Crystal record: Sr3Mg2Au3Sn (Amm2)

The starting structure is a calculated one, made by putting other elements into a structure from the Materials Project or the Crystallography Open Database and relaxing it with the learned potential PET-OMat.

How was it computed?
Structure relaxed by r2SCAN in our DFT code. Also run on that structure: the hybrid HSE06 (our DFT code). Relaxed separately: PBEsol (our DFT code).

Computing times, on virtual CPUs of a shared AMD EPYC server
Method | k-points | One run
r2SCAN (our DFT code) | 7×5×5 | 98 s on 1 CPU
r2SCAN (VASP) | 7×5×5 | not given
PBEsol (our DFT code) | 7×5×5 | 60 s on 1 CPU
r2SCAN+D3(BJ)+SOC (our DFT code) | 7×5×5 | 1.9 min on 2 CPUs
HSE06 (our DFT code) | 7×5×5 | 2.4 min on 8 CPUs
HSE03 (our DFT code) | 7×5×5 | 75 s on 8 CPUs
One run is the wall time to compute the 9-atom cell from scratch, at fixed geometry with those k-points, plus any analysis of its bands, orbitals and charges, which differs between methods.

HSE06 tends to make a metal's bands too wide and its moments too large, so a GGA is often nearer to measurement. The density of states is a broadened average over interpolated bands, and can be 20% or more from the value at the Fermi level itself.

Where are the atoms?
The crystal is orthorhombic (Amm2). Its primitive cell in POSCAR format:
Sr3Mg2Au3Sn
1.0
4.3274 0 0
0 6.8637 4.0036
0 -6.8637 4.0036
Mg Sr Sn Au
2 3 1 3
Direct
0.5 0.8048 0.568
0.5 0.568 0.8048
0 0.9975 0.9975
0 0.5553 0.1571
0 0.1571 0.5553
0.5 0.3413 0.3413
0 0.593 0.593
0.5 0.2325 0.8782
0.5 0.8782 0.2325

What is known of its stability?
At 0 K, PBEsol finds no imaginary vibration at the zone centre.

What does the calculation predict?
Formation energy (eV/atom): r2SCAN gives −0.683, PBEsol gives −0.643
Volume per atom (Å³): r2SCAN gives 26.43, PBEsol gives 25.51
Bulk modulus (GPa): PBEsol gives 49
Density of states at E_F (states/eV per atom): r2SCAN gives 0.56, HSE06 gives 0.49, PBEsol gives 0.61
Shear modulus (GPa): PBEsol gives 22
Debye temperature from elasticity (K): PBEsol gives 195

It has no band gap in r2SCAN. It has none in HSE06 or HSE03 either. With 9×6×6 k-points in place of 7×5×5, r2SCAN gives a density of states at E_F of 0.51 states/eV per atom.